Relaxed structures: ScZr2Zn3

Films of ScZr2Zn3 were cut with (110) or (101) faces. Each has the bulk's composition, and bare surfaces. Indices refer to the conventional cell of the ordered crystal (P4/mmm). On the cubic axes of the simpler crystal in which Sc and Zr aren't told apart, (110) is of the type {110} and (101) is of the type {310}. The in-plane lattice was held at the bulk's, and all atoms relaxed.

ScZr2Zn3 (P4/mmm), relaxed in PBEsol:
{"group": "P4/mmm", "cell": {"a": 3.276, "c": 9.974}, "sites": [["Sc", "1a", 0, 0, 0], ["Zn", "1d", 0.5, 0.5, 0.5], ["Zn", "2h", 0.5, 0.5, 0.1628], ["Zr", "2g", 0, 0, 0.3332]]}

The (110) surface of ScZr2Zn3 (P4/mmm), 9.3 Å film, relaxed in r2SCAN:
24
Lattice="10.0593 0 0 0 4.6796 0 0 0 19.9425" pbc="T T F"
Sc 0 2.34 6.329
Zn 1.764 0 6.539
Zn 5.03 0 6.467
Zn 8.295 0 6.539
Zr 3.413 2.34 6.5
Zr 6.646 2.34 6.5
Zn 1.574 2.34 8.722
Zn 8.486 2.34 8.722
Sc 0 0 8.803
Zn 5.03 2.34 8.794
Zr 3.34 0 8.868
Zr 6.719 0 8.868
Zn 5.03 0 11.148
Sc 0 2.34 11.139
Zr 3.34 2.34 11.074
Zr 6.719 2.34 11.074
Zn 1.574 0 11.221
Zn 8.486 0 11.221
Zr 3.413 0 13.443
Zr 6.646 0 13.443
Zn 1.764 2.34 13.403
Zn 8.295 2.34 13.403
Zn 5.03 2.34 13.475
Sc 0 0 13.614

The (110) surface of ScZr2Zn3 (P4/mmm), 9.3 Å film, relaxed in PBEsol:
24
Lattice="9.9737 0 0 0 4.6332 0 0 0 19.9425" pbc="T T F"
Sc 0 2.317 6.33
Zn 1.742 0 6.531
Zn 4.987 0 6.51
Zn 8.232 0 6.531
Zr 3.351 2.317 6.633
Zr 6.623 2.317 6.633
Sc 0 0 8.759
Zn 1.502 2.317 8.77
Zn 4.987 2.317 8.85
Zn 8.472 2.317 8.77
Zr 3.291 0 8.891
Zr 6.683 0 8.891
Zn 4.987 0 11.093
Zr 3.291 2.317 11.052
Zr 6.683 2.317 11.052
Zn 1.502 0 11.173
Zn 8.472 0 11.173
Sc 0 2.317 11.184
Zr 3.351 0 13.31
Zr 6.623 0 13.31
Zn 1.742 2.317 13.412
Zn 4.987 2.317 13.433
Zn 8.232 2.317 13.412
Sc 0 0 13.613

The (101) surface of ScZr2Zn3 (P4/mmm), 12.4 Å film, relaxed in r2SCAN:
24
Lattice="10.5895 0 0 0 3.309 0 0 0 24.4283" pbc="T T F"
Zn 1.35 1.654 6.508
Zr 6.216 0 6.77
Zn 4.044 1.654 7.324
Sc 9.665 0 7.513
Zn 7.606 1.654 8.547
Zr 2.129 0 8.558
Zr 5.326 0 9.577
Zn 0.012 1.654 9.632
Sc 8.546 0 10.66
Zn 3.189 1.654 10.66
Zn 6.499 1.654 11.696
Zr 1.112 0 11.754
Zr 4.35 0 12.675
Zn 9.553 1.654 12.733
Sc 7.506 0 13.768
Zn 2.273 1.654 13.769
Zn 5.45 1.654 14.797
Zr 0.136 0 14.851
Zr 3.333 0 15.87
Zn 8.445 1.654 15.882
Sc 6.386 0 16.916
Zn 1.418 1.654 17.104
Zr 9.836 0 17.658
Zn 4.112 1.654 17.921

The (101) surface of ScZr2Zn3 (P4/mmm), 12.4 Å film, relaxed in PBEsol:
24
Lattice="10.498 0 0 0 3.2761 0 0 0 24.4283" pbc="T T F"
Zn 1.361 1.638 6.545
Zr 6.224 0 6.839
Zn 4.027 1.638 7.364
Sc 9.602 0 7.521
Zr 2.124 0 8.597
Zn 7.569 1.638 8.628
Zr 5.289 0 9.592
Zn 0.007 1.638 9.627
Sc 8.496 0 10.696
Zn 3.179 1.638 10.672
Zr 1.103 0 11.747
Zn 6.437 1.638 11.665
Zr 4.311 0 12.681
Zn 9.476 1.638 12.763
Sc 7.417 0 13.732
Zn 2.235 1.638 13.756
Zr 0.125 0 14.836
Zn 5.407 1.638 14.801
Zr 3.291 0 15.831
Zn 8.344 1.638 15.8
Sc 6.311 0 16.907
Zn 1.388 1.638 17.065
Zr 9.689 0 17.59
Zn 4.054 1.638 17.883
